Relaxed structures from a DFT study of Co on Ge's site in GeTe (R3m)

They can include metastable forms and reference structures, such as a clean host or a free molecule. Learned potentials proposed many of the starting structures, and made any amorphous part.

A periodic cell (CoGe24Te25, charge +1), relaxed in r2SCAN+rVV10:
50
Lattice="0 0 -10.8076 10.4285 6.0209 -3.6025 0 -12.0418 -3.6025" pbc="T T T"
Ge 8.353 -4.846 -14.443
Ge 10.381 -1.184 -14.416
Te 0.04 -9.895 -13.233
Te 8.573 4.942 -13.154
Te 2.097 -6.066 -12.968
Te 6.3 1.23 -12.959
Te 6.291 -6.016 -12.922
Te 4.232 -2.418 -12.911
Te 8.372 -2.402 -12.897
Ge 2.029 -3.619 -10.881
Ge 6.16 -3.581 -10.862
Ge 4.14 0.015 -10.908
Ge 8.281 -0.001 -10.865
Ge 4.141 -7.256 -10.835
Ge 10.392 -3.614 -10.823
Ge 6.259 3.612 -10.81
Ge 10.414 3.636 -10.838
Te 1.882 -1.048 -9.636
Te 0.017 -4.827 -9.353
Te 6.226 -1.177 -9.367
Te 2.111 -8.434 -9.302
Te 4.187 -4.765 -9.321
Te 4.224 2.435 -9.33
Te 8.365 2.433 -9.319
Te 8.51 -4.895 -9.2
Ge 6.25 -6.017 -7.293
Ge 8.312 -2.469 -7.282
Ge 10.408 1.106 -7.252
Ge 8.3 4.789 -7.264
Ge 2.086 -6.013 -7.223
Ge 4.171 -2.461 -7.21
Ge 2.067 1.187 -7.229
Ge 6.22 1.187 -7.236
Te 4.219 -7.205 -5.754
Te 0.026 -7.176 -5.707
Te 2.111 -3.596 -5.696
Te 6.258 -3.599 -5.749
Te 0.026 0.015 -5.704
Te 4.186 0.022 -5.698
Te 8.394 -0.019 -5.722
Te 6.271 3.617 -5.735
Co 10.393 6 -3.889
Ge 2.088 -8.469 -3.703
Ge 4.142 -4.876 -3.662
Ge 4.15 2.394 -3.687
Ge 8.345 2.389 -3.694
Ge 2.065 -1.236 -3.622
Ge 6.269 -1.216 -3.616
Te 2.049 1.179 -2.127
Te 0.019 -2.235 -2

A periodic cell (CoGe24Te25, charge +1, net moment 2 μB), relaxed in r2SCAN+rVV10 with forces of up to 0.12 eV/Å left:
50
Lattice="0 0 -10.8076 10.4285 6.0209 -3.6025 0 -12.0418 -3.6025" pbc="T T T"
Ge 8.321 -4.846 -14.467
Ge 10.386 -1.209 -14.46
Te 0.021 -9.719 -13.056
Te 2.118 -6.027 -12.951
Te 6.295 1.231 -12.967
Te 8.477 4.888 -13.05
Te 6.288 -6.006 -12.935
Te 4.217 -2.402 -12.947
Te 8.363 -2.403 -12.946
Ge 4.142 -7.27 -10.853
Ge 2.061 -3.616 -10.857
Ge 10.388 -3.623 -10.855
Ge 4.133 -0.042 -10.851
Ge 8.316 -0.009 -10.854
Ge 10.393 3.603 -10.867
Ge 6.231 -3.627 -10.843
Ge 6.261 3.611 -10.838
Te 2.017 -1.146 -9.459
Te 0.039 -4.812 -9.356
Te 4.218 2.431 -9.362
Te 2.103 -8.431 -9.342
Te 4.197 -4.806 -9.348
Te 8.433 -4.839 -9.288
Te 6.272 -1.179 -9.345
Te 8.374 2.423 -9.331
Ge 2.071 -6.035 -7.255
Ge 6.265 -6.035 -7.262
Ge 4.151 -2.449 -7.259
Ge 8.332 -2.434 -7.253
Ge 2.042 1.174 -7.265
Ge 6.207 1.199 -7.252
Ge 10.407 1.187 -7.239
Ge 8.319 4.8 -7.247
Te 4.218 -7.213 -5.765
Te 6.281 -3.584 -5.752
Te 0.022 0.007 -5.75
Te 0.033 -7.195 -5.743
Te 2.105 -3.603 -5.745
Te 4.184 0.006 -5.742
Te 8.368 0.01 -5.748
Te 6.281 3.626 -5.727
Co 0 -12.037 -3.741
Ge 4.152 -4.839 -3.652
Ge 2.055 -1.239 -3.653
Ge 4.136 2.382 -3.658
Ge 8.334 2.415 -3.66
Ge 2.031 -8.445 -3.645
Ge 6.241 -1.216 -3.649
Te 0.027 -2.34 -2.093
Te 2.043 1.175 -2.128

A periodic cell (CoGe24Te25, charge +1, net moment 4 μB), relaxed in r2SCAN+rVV10 with forces of up to 0.18 eV/Å left:
50
Lattice="0 0 -10.8076 10.4285 6.0209 -3.6025 0 -12.0418 -3.6025" pbc="T T T"
Ge 8.334 -4.852 -14.468
Ge 10.4 -1.181 -14.448
Te 0.033 -9.695 -13.111
Te 8.434 4.862 -13.084
Te 4.214 -2.407 -12.96
Te 6.286 1.233 -12.968
Te 2.112 -6.045 -12.947
Te 6.291 -6.016 -12.928
Te 8.361 -2.408 -12.95
Ge 2.068 -3.624 -10.866
Ge 4.156 -0.02 -10.873
Ge 10.397 3.62 -10.868
Ge 4.146 -7.253 -10.848
Ge 6.235 -3.623 -10.838
Ge 10.395 -3.616 -10.839
Ge 8.307 -0.01 -10.845
Ge 6.232 3.593 -10.835
Te 2.048 -1.15 -9.515
Te 4.198 2.419 -9.364
Te 2.092 -8.437 -9.348
Te 0.039 -4.809 -9.349
Te 4.19 -4.804 -9.348
Te 8.423 -4.826 -9.263
Te 6.251 -1.173 -9.346
Te 8.371 2.433 -9.329
Ge 2.075 -6.028 -7.252
Ge 6.24 -6.029 -7.269
Co 10.412 -6.028 -7.294
Ge 8.328 -2.423 -7.261
Ge 2.04 1.173 -7.269
Ge 4.187 -2.452 -7.246
Ge 6.225 1.188 -7.25
Ge 10.409 1.191 -7.233
Ge 8.331 4.809 -7.222
Te 0.029 -7.196 -5.753
Te 4.213 -7.217 -5.763
Te 2.047 -10.858 -5.72
Te 2.103 -3.602 -5.747
Te 6.287 -3.593 -5.744
Te 0.017 0.006 -5.743
Te 4.178 0.001 -5.747
Te 8.365 0.006 -5.743
Te 6.282 3.622 -5.736
Ge 2.063 -8.437 -3.665
Ge 4.138 2.386 -3.659
Ge 8.331 2.388 -3.666
Ge 4.146 -4.85 -3.643
Ge 2.062 -1.23 -3.637
Ge 6.248 -1.216 -3.648
Te 0.033 -2.349 -2.067

A periodic cell (CoGe24Te25, charge +3, net moment 4 μB), relaxed in r2SCAN+rVV10 with forces of up to 0.14 eV/Å left:
50
Lattice="0 0 -10.8076 10.4285 6.0209 -3.6025 0 -12.0418 -3.6025" pbc="T T T"
Ge 8.356 -4.859 -14.453
Ge 10.409 -1.209 -14.466
Te 0.026 -9.731 -13.1
Te 4.201 -9.613 -12.988
Te 2.128 -6.044 -12.952
Te 8.403 -2.401 -12.956
Te 6.304 1.22 -12.98
Te 8.453 4.87 -13.045
Te 6.328 -6.021 -12.939
Te 4.247 -2.437 -12.928
Ge 2.034 -3.612 -10.853
Ge 6.174 -3.604 -10.864
Ge 6.234 3.601 -10.861
Ge 10.403 3.636 -10.857
Ge 4.162 -7.267 -10.838
Ge 10.38 -3.635 -10.798
Ge 4.115 -0.016 -10.85
Ge 8.273 0.014 -10.841
Te 1.995 -1.117 -9.509
Te 2.129 -8.442 -9.362
Te 0.038 -4.812 -9.36
Te 4.209 -4.805 -9.372
Te 6.252 -1.156 -9.356
Te 8.38 2.47 -9.337
Te 8.467 -4.846 -9.226
Co 10.327 -6.051 -7.378
Ge 6.242 -6.044 -7.265
Ge 4.151 -2.439 -7.272
Ge 8.316 -2.449 -7.253
Ge 2.049 1.173 -7.251
Ge 2.04 -6.009 -7.234
Ge 10.399 1.139 -7.247
Ge 6.229 1.205 -7.238
Ge 8.319 4.794 -7.226
Te 4.213 -7.206 -5.777
Te 2.122 -3.579 -5.755
Te 6.28 -3.587 -5.767
Te 4.19 0.029 -5.77
Te 8.377 0.018 -5.764
Te 0.019 -7.161 -5.732
Te 0.05 0.019 -5.718
Te 6.313 3.635 -5.729
Ge 4.115 2.371 -3.682
Ge 8.324 2.402 -3.661
Ge 2.037 -8.457 -3.646
Ge 4.154 -4.884 -3.635
Ge 6.258 -1.258 -3.622
Ge 2.046 -1.245 -3.605
Te 2.084 1.196 -2.144
Te 0.045 -2.322 -2.05

A periodic cell (CoGe24Te25, charge +3), relaxed in r2SCAN+rVV10 with forces of up to 0.13 eV/Å left:
50
Lattice="0 0 -10.8076 10.4285 6.0209 -3.6025 0 -12.0418 -3.6025" pbc="T T T"
Ge 6.242 -8.437 -14.429
Ge 8.374 -4.822 -14.429
Ge 10.4 -1.161 -14.421
Te 0.025 -9.891 -13.236
Te 8.579 4.954 -13.163
Te 2.103 -6.071 -12.957
Te 6.327 1.267 -12.99
Te 6.328 -6.006 -12.908
Te 4.249 -2.421 -12.93
Te 8.383 -2.364 -12.91
Ge 4.122 -7.247 -10.873
Ge 2.015 -3.612 -10.918
Ge 6.12 -3.611 -10.901
Ge 4.104 -0.007 -10.899
Ge 10.359 -3.635 -10.822
Ge 8.241 -0.011 -10.845
Te 1.879 -1.056 -9.633
Te 2.112 -8.422 -9.351
Te 0.052 -4.788 -9.368
Te 4.196 -4.782 -9.362
Te 6.221 -1.162 -9.355
Te 4.222 2.438 -9.378
Te 8.39 2.466 -9.308
Te 8.538 -4.888 -9.174
Ge 6.255 -6.013 -7.336
Ge 8.308 -2.472 -7.315
Ge 10.36 1.082 -7.3
Ge 2.054 1.181 -7.28
Ge 6.219 1.17 -7.27
Ge 8.273 4.777 -7.266
Ge 2.066 -6.026 -7.238
Ge 4.199 -2.456 -7.22
Ge 0.009 -2.376 -7.226
Te 4.26 -7.195 -5.786
Te 6.309 -3.587 -5.765
Te 8.385 0.003 -5.758
Te 6.297 3.635 -5.752
Te 2.065 -10.847 -5.746
Te 0.029 -7.15 -5.724
Te 2.146 -3.6 -5.71
Te 0.069 0.04 -5.706
Te 4.197 0.015 -5.746
Co 10.381 5.99 -3.887
Ge 2.044 -8.483 -3.691
Ge 4.124 2.38 -3.685
Ge 8.352 2.399 -3.731
Ge 4.11 -4.899 -3.643
Ge 2.03 -1.249 -3.617
Ge 6.242 -1.22 -3.632
Te 0.032 -2.204 -1.969

A periodic cell (CoGe24Te25, charge -1, net moment 2 μB), relaxed in r2SCAN+rVV10 with forces of up to 0.17 eV/Å left:
50
Lattice="0 0 -10.8076 10.4285 6.0209 -3.6025 0 -12.0418 -3.6025" pbc="T T T"
Ge 8.323 -4.867 -14.498
Ge 10.399 -1.209 -14.482
Te 0.04 -9.71 -13.077
Te 8.455 4.878 -13.074
Te 2.104 -6.018 -12.958
Te 6.27 -6.015 -12.959
Te 4.194 -2.403 -12.956
Te 8.358 -2.423 -12.971
Te 6.261 1.213 -12.95
Ge 4.16 -7.261 -10.857
Ge 10.415 -3.626 -10.851
Ge 4.166 -0.043 -10.861
Ge 8.329 -0.006 -10.872
Ge 6.248 3.602 -10.853
Ge 10.379 3.619 -10.897
Ge 2.096 -3.599 -10.834
Ge 6.281 -3.638 -10.818
Te 2.041 -1.14 -9.478
Te 2.102 -8.436 -9.352
Te 0.022 -4.817 -9.359
Te 6.272 -1.196 -9.352
Te 4.197 2.419 -9.352
Te 8.358 2.415 -9.356
Te 4.202 -4.801 -9.329
Te 8.427 -4.834 -9.283
Ge 2.07 -6.027 -7.256
Ge 4.16 -2.439 -7.274
Ge 2.059 1.185 -7.279
Ge 6.223 1.203 -7.256
Ge 6.238 -6.066 -7.229
Ge 8.364 -2.414 -7.229
Ge 10.42 1.235 -7.217
Ge 8.347 4.819 -7.241
Te 2.083 -3.599 -5.767
Te 6.273 -3.601 -5.751
Te 0.008 0.003 -5.764
Te 0.02 -7.212 -5.747
Te 4.184 -7.233 -5.745
Te 4.176 0.01 -5.748
Te 8.372 0.016 -5.729
Te 6.277 3.62 -5.743
Ge 2.051 -8.42 -3.657
Ge 4.16 -4.833 -3.672
Ge 6.247 -1.221 -3.653
Ge 2.065 -1.21 -3.649
Ge 4.12 2.372 -3.648
Ge 8.3 2.409 -3.627
Co 10.423 6.018 -3.611
Te 0.028 -2.334 -2.083
Te 2.034 1.173 -2.104

A periodic cell (CoGe24Te25, charge -3), relaxed in r2SCAN+rVV10:
50
Lattice="0 0 -10.8076 10.4285 6.0209 -3.6025 0 -12.0418 -3.6025" pbc="T T T"
Ge 8.422 -4.946 -14.61
Ge 10.371 -1.28 -14.556
Te 0.028 -9.607 -12.966
Te 2.145 -6.005 -12.958
Te 4.213 -2.389 -12.95
Te 8.387 -2.37 -12.917
Te 6.294 1.241 -12.935
Te 8.386 4.843 -12.905
Te 6.264 -6.04 -12.847
Ge 2.037 -10.864 -10.987
Ge 8.26 -7.271 -11.025
Ge 4.226 -7.235 -11.002
Ge 1.977 -3.616 -10.995
Ge 10.395 -3.535 -10.971
Ge 8.27 -0.066 -10.981
Ge 6.311 3.644 -10.975
Ge 10.357 3.744 -11.008
Ge 6.293 -3.709 -10.866
Ge 4.08 -0.004 -10.937
Te 0.056 -4.791 -9.377
Te 2.125 -1.192 -9.363
Te 6.297 -1.159 -9.352
Te 2.104 -8.399 -9.289
Te 4.217 -4.808 -9.299
Te 8.38 -4.769 -9.327
Te 4.204 2.427 -9.332
Te 8.331 2.426 -9.246
Co 0.111 0.063 -8.163
Ge 2.046 -6.109 -7.372
Ge 6.185 -6.013 -7.351
Ge 8.284 -2.5 -7.392
Ge 4.079 -2.419 -7.353
Ge 6.278 1.254 -7.4
Ge 10.362 1.282 -7.267
Te 6.309 -3.58 -5.774
Te 0.039 -7.199 -5.745
Te 4.221 -7.212 -5.731
Te 2.142 -3.596 -5.717
Te 4.208 0.002 -5.686
Te 8.372 0.039 -5.694
Te 6.307 3.64 -5.732
Te 0.028 0.016 -5.578
Ge 4.079 -4.847 -3.784
Ge 2.133 -1.272 -3.767
Ge 6.16 -1.197 -3.768
Ge 4.062 2.346 -3.774
Ge 2.036 -8.508 -3.734
Ge 8.316 2.342 -3.746
Te 0.059 -2.402 -2.128
Te 2.093 1.208 -2.143

A periodic cell (CoGe24Te25, charge -2, net moment 1 μB), relaxed in r2SCAN+rVV10 with forces of up to 0.23 eV/Å left:
50
Lattice="0 0 -10.8076 10.4285 6.0209 -3.6025 0 -12.0418 -3.6025" pbc="T T T"
Ge 8.374 -4.886 -14.569
Ge 10.401 -1.285 -14.589
Te 0.018 -9.608 -12.986
Te 2.113 -6.015 -12.959
Te 4.202 -2.41 -12.977
Te 8.372 -2.399 -12.974
Te 6.264 1.221 -12.973
Te 6.263 -6.04 -12.912
Te 8.352 4.823 -12.937
Co 0.118 -11.971 -11.72
Ge 4.201 -7.232 -10.954
Ge 6.373 3.679 -11
Ge 10.383 3.673 -10.966
Ge 6.31 -3.674 -10.893
Ge 2.011 -3.634 -10.922
Ge 10.406 -3.569 -10.926
Ge 4.091 0.004 -10.898
Ge 8.298 -0.024 -10.906
Te 2.093 -8.419 -9.376
Te 0.029 -4.814 -9.377
Te 4.198 -4.827 -9.362
Te 8.373 -4.793 -9.374
Te 2.116 -1.201 -9.383
Te 6.276 -1.178 -9.354
Te 4.154 2.397 -9.355
Te 6.286 -8.411 -9.339
Te 8.33 2.425 -9.312
Te 0.007 -12.035 -9.174
Ge 4.087 -2.394 -7.388
Ge 2.173 1.254 -7.368
Ge 8.303 4.792 -7.371
Ge 2.043 -6.024 -7.323
Ge 6.198 -6.035 -7.301
Ge 8.286 -2.467 -7.321
Ge 6.268 1.23 -7.347
Ge 10.399 1.279 -7.29
Te 0.015 -7.196 -5.772
Te 4.189 -7.225 -5.768
Te 2.109 -3.592 -5.77
Te 6.274 -3.59 -5.774
Te 4.186 -0.002 -5.772
Te 8.348 0.03 -5.757
Ge 2.054 -8.503 -3.692
Ge 4.127 -4.845 -3.7
Ge 2.109 -1.244 -3.722
Ge 6.231 -1.243 -3.719
Ge 4.108 2.37 -3.734
Ge 8.303 2.362 -3.697
Te 0.036 -2.394 -2.17
Te 2.081 1.202 -2.155

A periodic cell (CoGe24Te25, charge +2, net moment 5 μB), relaxed in r2SCAN+rVV10:
50
Lattice="0 0 -10.8076 10.4285 6.0209 -3.6025 0 -12.0418 -3.6025" pbc="T T T"
Ge 8.361 -4.87 -14.44
Ge 10.417 -1.189 -14.435
Te 0.034 -9.706 -13.122
Te 8.463 4.879 -13.086
Te 4.191 -9.619 -12.991
Te 2.116 -6.05 -12.96
Te 4.214 -2.43 -12.953
Te 8.375 -2.428 -12.961
Te 6.284 1.219 -12.978
Te 6.305 -6.031 -12.945
Ge 2.061 -3.604 -10.868
Ge 4.155 -0.003 -10.879
Ge 8.299 0.009 -10.85
Ge 10.397 3.632 -10.85
Ge 4.163 -7.242 -10.824
Ge 6.231 -3.617 -10.839
Ge 10.403 -3.607 -10.828
Ge 6.23 3.588 -10.845
Te 2.006 -1.113 -9.543
Te 0.031 -4.81 -9.361
Te 6.244 -1.168 -9.357
Te 2.108 -8.451 -9.339
Te 4.187 -4.807 -9.349
Te 8.41 -4.835 -9.266
Te 8.363 2.443 -9.35
Ge 2.06 -6.027 -7.251
Ge 6.25 -6.032 -7.272
Co 10.396 -5.984 -7.311
Ge 8.323 -2.428 -7.259
Ge 4.176 -2.44 -7.24
Ge 2.042 1.17 -7.231
Ge 6.246 1.196 -7.222
Ge 10.414 1.19 -7.228
Ge 8.329 4.803 -7.21
Te 0.003 -7.196 -5.762
Te 4.201 -7.214 -5.772
Te 2.088 -3.592 -5.757
Te 6.273 -3.597 -5.755
Te 0.022 -0.003 -5.722
Te 4.173 0.015 -5.744
Te 8.361 0.001 -5.743
Te 6.275 3.617 -5.715
Ge 2.077 -8.433 -3.677
Ge 4.145 2.387 -3.651
Ge 8.332 2.404 -3.669
Ge 4.165 -4.865 -3.637
Ge 2.079 -1.24 -3.627
Ge 6.253 -1.232 -3.64
Te 0.028 -2.386 -2.091
Te 2.039 1.173 -2.111

A periodic cell (CoGe24Te25, charge +2, net moment 1 μB), relaxed in r2SCAN+rVV10 with forces of up to 0.11 eV/Å left:
50
Lattice="0 0 -10.8076 10.4285 6.0209 -3.6025 0 -12.0418 -3.6025" pbc="T T T"
Ge 8.352 -4.843 -14.457
Ge 10.379 -1.194 -14.452
Ge 6.276 -8.413 -14.445
Te 0.005 -9.818 -13.134
Te 6.315 1.242 -12.989
Te 8.441 4.87 -13.047
Te 2.126 -6.041 -12.946
Te 6.328 -5.998 -12.926
Te 4.246 -2.415 -12.924
Te 8.387 -2.392 -12.927
Ge 6.179 -3.603 -10.854
Ge 8.292 -0.009 -10.852
Ge 10.41 3.635 -10.855
Ge 4.147 -7.269 -10.848
Ge 2.034 -3.62 -10.845
Ge 10.379 -3.644 -10.828
Ge 4.095 -0.029 -10.838
Te 1.924 -1.11 -9.534
Te 2.128 -8.419 -9.356
Te 0.025 -4.812 -9.36
Te 4.208 -4.785 -9.353
Te 4.218 2.436 -9.369
Te 6.259 -1.157 -9.346
Te 8.393 2.462 -9.327
Te 8.497 -4.85 -9.221
Co 10.322 -6.081 -7.394
Ge 6.262 -6.046 -7.255
Ge 4.161 -2.456 -7.253
Ge 2.069 1.194 -7.257
Ge 8.307 4.793 -7.255
Ge 2.064 -6.004 -7.24
Ge 8.315 -2.448 -7.243
Ge 10.398 1.137 -7.249
Ge 6.208 1.205 -7.249
Te 4.231 -7.194 -5.786
Te 6.277 -3.595 -5.759
Te 4.205 0.029 -5.756
Te 8.388 0.015 -5.752
Te 0.034 -7.156 -5.726
Te 2.124 -3.58 -5.727
Te 0.058 0.031 -5.727
Te 6.31 3.642 -5.732
Ge 4.118 2.377 -3.692
Ge 8.324 2.421 -3.656
Ge 2.025 -8.478 -3.628
Ge 4.138 -4.857 -3.646
Ge 2.037 -1.228 -3.626
Ge 6.259 -1.231 -3.632
Te 2.102 1.214 -2.179
Te 0.052 -2.262 -2.023

A periodic cell (CoGe24Te25, net moment 3 μB), relaxed in r2SCAN+rVV10 with forces of up to 0.15 eV/Å left:
50
Lattice="0 0 -10.8076 10.4285 6.0209 -3.6025 0 -12.0418 -3.6025" pbc="T T T"
Ge 8.34 -4.859 -14.464
Ge 10.403 -1.18 -14.457
Te 0.045 -9.672 -13.082
Te 2.125 -6.032 -12.965
Te 8.422 4.849 -13.04
Te 6.3 -6.015 -12.937
Te 4.238 -2.412 -12.934
Te 8.39 -2.412 -12.947
Te 6.297 1.213 -12.949
Ge 4.167 -7.25 -10.856
Ge 2.071 -3.622 -10.867
Ge 4.172 -0.006 -10.889
Ge 8.323 -0.008 -10.869
Ge 10.401 3.618 -10.868
Ge 6.252 -3.616 -10.846
Ge 6.248 3.594 -10.834
Te 2.033 -1.126 -9.532
Te 6.271 -1.179 -9.364
Te 2.124 -8.436 -9.338
Te 0.04 -4.815 -9.347
Te 4.212 -4.784 -9.35
Te 4.218 2.418 -9.344
Te 8.383 2.42 -9.342
Te 8.481 -4.857 -9.243
Ge 6.238 -6.042 -7.252
Ge 8.329 -2.413 -7.258
Ge 2.075 1.187 -7.266
Ge 6.237 1.208 -7.263
Ge 8.347 4.818 -7.252
Ge 0.008 -9.633 -7.23
Ge 2.089 -6.023 -7.248
Co 10.363 -5.993 -7.224
Ge 4.19 -2.452 -7.245
Te 0.046 -7.204 -5.745
Te 4.213 -7.22 -5.745
Te 2.123 -3.601 -5.74
Te 6.281 -3.592 -5.743
Te 0.036 0.003 -5.748
Te 4.205 0.012 -5.742
Te 8.399 0.008 -5.735
Te 6.303 3.632 -5.748
Ge 2.084 -8.426 -3.678
Ge 4.163 -4.847 -3.665
Ge 4.159 2.393 -3.684
Ge 0.006 -4.806 -3.633
Ge 2.086 -1.216 -3.639
Ge 6.276 -1.225 -3.641
Ge 8.319 2.381 -3.649
Te 0.048 -2.355 -2.096
Te 2.113 1.208 -2.147

A periodic cell (CoGe24Te25, charge -2, net moment 1 μB), relaxed in r2SCAN+rVV10:
50
Lattice="0 0 -10.8076 10.4285 6.0209 -3.6025 0 -12.0418 -3.6025" pbc="T T T"
Ge 8.42 -4.844 -14.818
Te 0.089 -9.729 -12.793
Te 8.492 4.763 -12.802
Te 2.156 -6.14 -12.733
Te 6.313 -6.089 -12.732
Te 4.262 -2.493 -12.735
Te 8.427 -2.453 -12.704
Te 6.361 1.181 -12.718
Ge 2.192 -3.676 -11.264
Ge 0.048 -7.352 -11.217
Ge 4.319 -7.303 -11.193
Ge 8.518 -0.062 -11.197
Ge 4.338 -0.006 -11.241
Ge 6.451 3.664 -11.2
Ge 6.37 -3.674 -11.059
Te 4.232 -4.863 -9.192
Te 8.477 -4.948 -9.178
Te 2.118 -1.256 -9.168
Te 6.319 -1.278 -9.16
Te 2.163 -8.483 -9.125
Te 0.103 -4.866 -9.128
Te 4.228 2.326 -9.14
Te 8.424 2.335 -9.131
Ge 6.364 -6.032 -7.781
Ge 4.225 -2.418 -7.703
Ge 8.424 -2.574 -7.581
Ge 0.152 -2.419 -7.58
Ge 2.213 1.096 -7.55
Ge 6.364 1.217 -7.606
Ge 8.438 4.715 -7.563
Ge 0.194 -9.633 -7.547
Ge 2.081 -6.115 -7.488
Co 8.137 -4.7 -6.424
Te 0.148 -7.278 -5.627
Te 4.313 -7.242 -5.564
Te 6.365 3.523 -5.587
Te 2.156 -3.656 -5.486
Te 6.153 -3.56 -5.476
Te 0.102 -0.069 -5.511
Te 8.38 -0.119 -5.547
Te 4.25 -0.039 -5.529
Ge 2.258 -8.461 -4.133
Ge 8.506 2.376 -4.09
Ge 2.204 -1.171 -3.986
Ge 4.249 -4.889 -3.89
Ge 0.167 -4.749 -3.882
Ge 6.41 -1.191 -3.893
Ge 4.113 2.263 -3.827
Te 0.081 -2.501 -1.985
Te 2.191 1.138 -1.99

A periodic cell (CoGe24Te25, charge -3), relaxed in r2SCAN+rVV10:
50
Lattice="0 0 -10.8076 10.4285 6.0209 -3.6025 0 -12.0418 -3.6025" pbc="T T T"
Ge 8.321 -4.839 -14.253
Te 0.037 -9.791 -12.895
Te 6.19 -6.074 -12.891
Te 8.302 -2.409 -12.859
Te 10.408 1.154 -12.863
Te 1.992 -6.106 -12.842
Te 4.072 -2.442 -12.838
Te 6.159 1.193 -12.799
Te 8.412 4.714 -12.807
Ge 0.025 -7.416 -11.187
Ge 8.537 0.038 -11.064
Ge 6.441 3.638 -11.096
Ge 2.255 -3.67 -10.984
Ge 6.304 -3.652 -10.973
Ge 4.362 -0.017 -11.026
Ge 4.176 -7.338 -10.925
Te 8.348 -4.854 -9.431
Te 2.061 -8.465 -9.324
Te 4.181 -4.857 -9.322
Te 6.202 -1.259 -9.298
Te 8.284 2.323 -9.271
Te 10.396 5.942 -9.257
Te 2.012 -1.275 -9.24
Te 4.111 2.342 -9.225
Ge 4.135 -2.308 -7.7
Ge 0.124 -2.405 -7.503
Ge 0.089 -9.677 -7.395
Ge 2.193 1.151 -7.423
Ge 6.323 1.293 -7.419
Ge 8.376 4.735 -7.408
Ge 2.063 -6.107 -7.306
Ge 6.658 -5.841 -7.275
Ge 8.385 -2.893 -7.181
Te 0.016 -7.302 -5.782
Te 2.021 -10.865 -5.739
Co 8.072 -4.788 -5.682
Te 10.34 3.538 -5.679
Te 6.238 3.562 -5.734
Te 4.156 -7.254 -5.62
Te 2.015 -3.706 -5.585
Te 4.12 -0.054 -5.63
Te 8.25 -0.129 -5.602
Te 5.98 -3.538 -5.478
Ge 8.498 2.276 -3.964
Ge 2.27 -8.366 -3.888
Ge 4.193 -4.834 -3.755
Ge 0.106 -4.747 -3.791
Ge 2.213 -1.177 -3.828
Ge 6.377 -1.211 -3.79
Ge 4.076 2.307 -3.711

A periodic cell (CoGe24Te25, charge -3), relaxed in r2SCAN+rVV10 with forces of up to 0.11 eV/Å left:
50
Lattice="0 0 -10.8076 10.4285 6.0209 -3.6025 0 -12.0418 -3.6025" pbc="T T T"
Te 8.369 -7.203 -16.536
Te 10.377 -3.624 -16.534
Ge 6.406 -8.325 -14.736
Ge 8.236 -4.911 -14.572
Ge 10.33 -1.357 -14.628
Co 2.376 -10.638 -13.603
Te 6.244 -6.002 -12.95
Te 4.12 -2.402 -12.991
Te 8.328 -2.429 -12.962
Te 10.352 -6.054 -12.916
Te 2.124 -5.996 -12.888
Te 6.215 1.202 -12.925
Te 10.422 1.225 -12.941
Te 4.397 -9.491 -12.784
Ge 2.093 -10.816 -11.202
Ge 8.333 -7.201 -11.08
Ge 10.273 -3.672 -10.961
Ge 10.287 3.578 -10.973
Ge 4.081 -7.28 -10.87
Ge 1.97 -3.676 -10.934
Ge 6.222 -3.661 -10.863
Ge 8.278 -0.074 -10.924
Ge 4.043 0.02 -10.913
Te 8.312 -4.809 -9.353
Te 10.385 -1.236 -9.399
Te 8.345 2.403 -9.352
Te 2.076 -8.418 -9.335
Te 6.244 -8.428 -9.261
Te 4.181 -4.775 -9.286
Te 2.045 -1.212 -9.336
Te 6.281 -1.164 -9.29
Ge 1.962 -6.102 -7.383
Ge 3.984 -2.4 -7.407
Ge 4.039 -9.692 -7.305
Ge 6.13 -6.124 -7.283
Ge 8.213 -2.45 -7.346
Ge 6.145 1.172 -7.263
Ge 10.354 1.241 -7.261
Te 2.059 -3.606 -5.751
Te 1.952 -10.904 -5.668
Te 4.135 -7.241 -5.71
Te 6.256 -3.61 -5.746
Te 4.16 0.007 -5.724
Te 8.369 0.015 -5.687
Te 10.401 3.617 -5.738
Ge 6.117 -1.239 -3.777
Ge 2.021 -8.506 -3.707
Ge 4.062 -4.809 -3.715
Ge 1.948 -1.28 -3.747
Ge 8.179 2.367 -3.694

A periodic cell (CoGe24Te25, charge -3, net moment 2 μB), relaxed in r2SCAN+rVV10 with forces of up to 0.11 eV/Å left:
50
Lattice="0 0 -10.8076 10.4285 6.0209 -3.6025 0 -12.0418 -3.6025" pbc="T T T"
Ge 8.355 -4.86 -14.216
Te 0.054 -9.744 -12.914
Te 6.184 -6.074 -12.868
Te 8.319 -2.429 -12.853
Te 10.397 1.122 -12.879
Te 2.003 -6.093 -12.845
Te 4.075 -2.465 -12.842
Te 6.16 1.171 -12.792
Te 8.368 4.685 -12.813
Ge 0.021 -7.392 -11.149
Ge 6.408 3.643 -11.067
Ge 4.184 -7.31 -10.963
Ge 2.245 -3.647 -10.96
Ge 4.341 -0.022 -11.01
Ge 8.503 0.017 -11.049
Ge 6.324 -3.651 -10.943
Te 8.387 -4.841 -9.441
Te 2.075 -8.468 -9.322
Te 4.172 -4.862 -9.293
Te 6.205 -1.271 -9.29
Te 8.296 2.331 -9.268
Te 10.417 5.926 -9.265
Te 2.011 -1.275 -9.243
Te 4.111 2.333 -9.241
Ge 4.108 -2.336 -7.684
Ge 0.106 -2.398 -7.479
Ge 0.097 -9.654 -7.42
Ge 2.17 1.17 -7.407
Ge 6.326 1.293 -7.415
Ge 8.367 4.701 -7.385
Ge 2.071 -6.093 -7.312
Ge 6.594 -5.808 -7.274
Ge 8.4 -2.854 -7.333
Te 0.001 -7.317 -5.758
Co 8.108 -4.743 -5.682
Te 10.357 3.515 -5.69
Te 6.245 3.568 -5.744
Te 4.163 -7.252 -5.631
Te 2.019 -3.705 -5.614
Te 4.137 -0.055 -5.636
Te 8.253 -0.139 -5.618
Te 5.95 -3.565 -5.484
Ge 8.504 2.277 -3.993
Ge 2.255 -8.345 -3.879
Ge 0.115 -4.763 -3.802
Ge 2.253 -1.174 -3.82
Ge 6.386 -1.201 -3.782
Ge 4.168 -4.844 -3.724
Ge 4.071 2.307 -3.7
Te 2.034 1.169 -2.137
